Relaxed structures: Mg2HgZnO4

The Mg and Zn atoms of Mg2HgZnO4 were arranged in different patterns on the sites that they share. All patterns used one cell of 16 atoms with 6 of these sites, and the atoms and the lattice relaxed.

Mg2HgZnO4 (P4mm), P4mm order with 29% unlike pairs, relaxed in PBE (VASP):
{"group": "P4mm", "cell": {"a": 3.011, "c": 10.403}, "sites": [["Hg", "1a", 0, 0, 0.7802], ["Mg", "1a", 0, 0, 0.2684], ["Mg", "1b", 0.5, 0.5, 0.4934], ["O", "1a", 0, 0, 0.0165], ["O", "1a", 0, 0, 0.4602], ["O", "1b", 0.5, 0.5, 0.2422], ["O", "1b", 0.5, 0.5, 0.6909], ["Zn", "1b", 0.5, 0.5, 0.0483]]}

Mg2HgZnO4 (P4mm), P4mm order with 57% unlike pairs, relaxed in PBE (VASP):
{"group": "P4mm", "cell": {"a": 2.989, "c": 10.595}, "sites": [["Hg", "1a", 0, 0, 0.7848], ["Mg", "1b", 0.5, 0.5, 0.0443], ["Mg", "1b", 0.5, 0.5, 0.4981], ["O", "1a", 0, 0, 0.0105], ["O", "1a", 0, 0, 0.4637], ["O", "1b", 0.5, 0.5, 0.234], ["O", "1b", 0.5, 0.5, 0.6895], ["Zn", "1a", 0, 0, 0.2751]]}
